Relaxed structures: HfTi3O8

In HfTi3O8, every Ti atom was replaced by Ge or Sn. Each began in the structure of HfTi3O8, and the atoms and the lattice relaxed within its symmetry.

HfTi3O8 (P2/m), relaxed in PBE (VASP):
{"group": "P2/m", "cell": {"a": 4.69, "b": 3.046, "c": 9.386, "beta": 90.14}, "sites": [["Hf", "1b", 0, 0.5, 0], ["O", "2m", 0.1922, 0, 0.596], ["O", "2m", 0.2078, 0, 0.1039], ["O", "2n", 0.3052, 0.5, 0.3528], ["O", "2n", 0.3113, 0.5, 0.8382], ["Ti", "1f", 0, 0.5, 0.5], ["Ti", "2m", 0.4996, 0, 0.7424]]}

HfGe3O8 (P2/m), relaxed in PBE (VASP):
{"group": "P2/m", "cell": {"a": 4.574, "b": 2.999, "c": 9.173, "beta": 90.34}, "sites": [["Ge", "1f", 0, 0.5, 0.5], ["Ge", "2m", 0.4993, 0, 0.2623], ["Hf", "1b", 0, 0.5, 0], ["O", "2m", 0.1884, 0, 0.5951], ["O", "2m", 0.2126, 0, 0.1077], ["O", "2n", 0.307, 0.5, 0.3564], ["O", "2n", 0.3139, 0.5, 0.8324]]}

HfGe3O8 (P2/m), held on the lattice of HfTi3O8, relaxed in PBE (VASP):
{"group": "P2/m", "cell": {"a": 4.69, "b": 3.046, "c": 9.386, "beta": 90.14}, "sites": [["Ge", "1f", 0, 0.5, 0.5], ["Ge", "2m", 0.4983, 0, 0.2611], ["Hf", "1b", 0, 0.5, 0], ["O", "2m", 0.1871, 0, 0.594], ["O", "2m", 0.2085, 0, 0.1056], ["O", "2n", 0.3085, 0.5, 0.3543], ["O", "2n", 0.3164, 0.5, 0.8327]]}
